Relaxed structures: Ba2TiRuO6

In Ba2TiRuO6, a fraction x of the Ba atoms was replaced by Ca. Every composition used one cell of 10 atoms with 2 of these sites, and the atoms and the lattice relaxed.

BaCaTiRuO6 (Pmmm), relaxed in LDA:
{"group": "Pmmm", "cell": {"a": 3.807, "b": 5.463, "c": 5.555}, "sites": [["Ba", "1c", 0, 0, 0.5], ["Ca", "1e", 0, 0.5, 0], ["O", "1a", 0, 0, 0], ["O", "1g", 0, 0.5, 0.5], ["O", "4v", 0.5, 0.2564, 0.2397], ["Ru", "1h", 0.5, 0.5, 0.5], ["Ti", "1b", 0.5, 0, 0]]}
